Relaxed structures: Ti3AlC

In Ti3AlC, one C atom in 6 was replaced by N or Si. All runs used one cell of 30 atoms, in which the atoms and the lattice relaxed.

Ti3AlC (Cmcm), relaxed in r2SCAN:
{"group": "Cmcm", "cell": {"a": 3.111, "b": 10.827, "c": 8.526}, "sites": [["Al", "4c", 0, 0.25, 0.75], ["C", "4a", 0, 0, 0], ["Ti", "4c", 0, 0.0333, 0.25], ["Ti", "8f", 0, 0.3729, 0.0355]]}

Ti3AlC (Cmcm), relaxed in PBEsol:
{"group": "Cmcm", "cell": {"a": 3.091, "b": 10.746, "c": 8.478}, "sites": [["Al", "4c", 0, 0.2499, 0.75], ["C", "4a", 0, 0, 0], ["Ti", "4c", 0, 0.0323, 0.25], ["Ti", "8f", 0, 0.3729, 0.0353]]}

Ti3AlC (Cmcm), relaxed in r2SCAN+D3(BJ)-ATM:
{"group": "Cmcm", "cell": {"a": 3.1, "b": 10.777, "c": 8.5}, "sites": [["Al", "4c", 0, 0.2499, 0.75], ["C", "4a", 0, 0, 0], ["Ti", "4c", 0, 0.0335, 0.25], ["Ti", "8f", 0, 0.3725, 0.0355]]}

N substituting for C in Ti3AlC (Cmcm), 1 in 6, relaxed in r2SCAN:
{"group": "C2/m", "cell": {"a": 10.809, "b": 9.307, "c": 8.507, "beta": 90.02}, "sites": [["Al", "4i", 0.2493, 0.5, 0.7499], ["Al", "8j", 0.2497, 0.1671, 0.7512], ["C", "2c", 0, 0, 0.5], ["C", "4g", 0, 0.3328, 0], ["C", "4h", 0, 0.3335, 0.5], ["N", "2a", 0, 0, 0], ["Ti", "4i", 0.0344, 0, 0.7502], ["Ti", "4i", 0.1273, 0.5, 0.4638], ["Ti", "4i", 0.1274, 0.5, 0.0352], ["Ti", "8j", 0.0333, 0.3325, 0.75], ["Ti", "8j", 0.1257, 0.1643, 0.0355], ["Ti", "8j", 0.1272, 0.1664, 0.4637]]}

N substituting for C in Ti3AlC (Cmcm), 1 in 6, relaxed in PBEsol:
{"group": "C2/m", "cell": {"a": 10.729, "b": 9.251, "c": 8.46, "beta": 90.02}, "sites": [["Al", "4i", 0.2494, 0.5, 0.7498], ["Al", "8j", 0.2499, 0.1673, 0.7512], ["C", "2c", 0, 0, 0.5], ["C", "4g", 0, 0.3329, 0], ["C", "4h", 0, 0.3335, 0.5], ["N", "2a", 0, 0, 0], ["Ti", "4i", 0.0335, 0, 0.7503], ["Ti", "4i", 0.1273, 0.5, 0.4639], ["Ti", "4i", 0.1273, 0.5, 0.0349], ["Ti", "8j", 0.0325, 0.3326, 0.7499], ["Ti", "8j", 0.1255, 0.1641, 0.0354], ["Ti", "8j", 0.1272, 0.1664, 0.4639]]}

N substituting for C in Ti3AlC (Cmcm), 1 in 6, relaxed in r2SCAN+D3(BJ)-ATM:
{"group": "C2/m", "cell": {"a": 10.758, "b": 9.277, "c": 8.482, "beta": 90.02}, "sites": [["Al", "4i", 0.2493, 0.5, 0.7499], ["Al", "8j", 0.2498, 0.1671, 0.7512], ["C", "2c", 0, 0, 0.5], ["C", "4g", 0, 0.3328, 0], ["C", "4h", 0, 0.3335, 0.5], ["N", "2a", 0, 0, 0], ["Ti", "4i", 0.0345, 0, 0.7503], ["Ti", "4i", 0.1277, 0.5, 0.4638], ["Ti", "4i", 0.1278, 0.5, 0.0351], ["Ti", "8j", 0.0335, 0.3325, 0.75], ["Ti", "8j", 0.1262, 0.1643, 0.0355], ["Ti", "8j", 0.1277, 0.1664, 0.4637]]}

Si substituting for C in Ti3AlC (Cmcm), 1 in 6, relaxed in r2SCAN:
{"group": "C2/m", "cell": {"a": 10.764, "b": 9.543, "c": 8.674, "beta": 90.45}, "sites": [["Al", "4i", 0.2439, 0, 0.7544], ["Al", "8j", 0.2484, 0.1623, 0.255], ["C", "2c", 0, 0, 0.5], ["C", "4g", 0, 0.3394, 0], ["C", "4h", 0, 0.3347, 0.5], ["Si", "2a", 0, 0, 0], ["Ti", "4i", 0.0343, 0, 0.2716], ["Ti", "4i", 0.1278, 0.5, 0.533], ["Ti", "4i", 0.1282, 0.5, 0.9611], ["Ti", "8j", 0.0365, 0.3374, 0.2524], ["Ti", "8j", 0.1274, 0.1701, 0.5364], ["Ti", "8j", 0.1364, 0.1899, 0.9609]]}

Si substituting for C in Ti3AlC (Cmcm), 1 in 6, relaxed in PBEsol:
{"group": "C2/m", "cell": {"a": 10.665, "b": 9.494, "c": 8.624, "beta": 90.55}, "sites": [["Al", "4i", 0.2433, 0, 0.7551], ["Al", "8j", 0.2484, 0.1622, 0.2552], ["C", "2c", 0, 0, 0.5], ["C", "4g", 0, 0.3399, 0], ["C", "4h", 0, 0.3346, 0.5], ["Si", "2a", 0, 0, 0], ["Ti", "4i", 0.0344, 0, 0.272], ["Ti", "4i", 0.128, 0.5, 0.5325], ["Ti", "4i", 0.1285, 0.5, 0.9606], ["Ti", "8j", 0.0359, 0.3376, 0.2522], ["Ti", "8j", 0.1272, 0.1697, 0.5366], ["Ti", "8j", 0.1366, 0.1906, 0.961]]}

Si substituting for C in Ti3AlC (Cmcm), 1 in 6, relaxed in r2SCAN+D3(BJ)-ATM:
{"group": "C2/m", "cell": {"a": 10.711, "b": 9.512, "c": 8.645, "beta": 90.46}, "sites": [["Al", "4i", 0.2437, 0, 0.7545], ["Al", "8j", 0.2485, 0.1623, 0.255], ["C", "2c", 0, 0, 0.5], ["C", "4g", 0, 0.3394, 0], ["C", "4h", 0, 0.3347, 0.5], ["Si", "2a", 0, 0, 0], ["Ti", "4i", 0.0346, 0, 0.2715], ["Ti", "4i", 0.1282, 0.5, 0.533], ["Ti", "4i", 0.1287, 0.5, 0.961], ["Ti", "8j", 0.0368, 0.3372, 0.2523], ["Ti", "8j", 0.1278, 0.17, 0.5365], ["Ti", "8j", 0.1367, 0.1897, 0.9608]]}
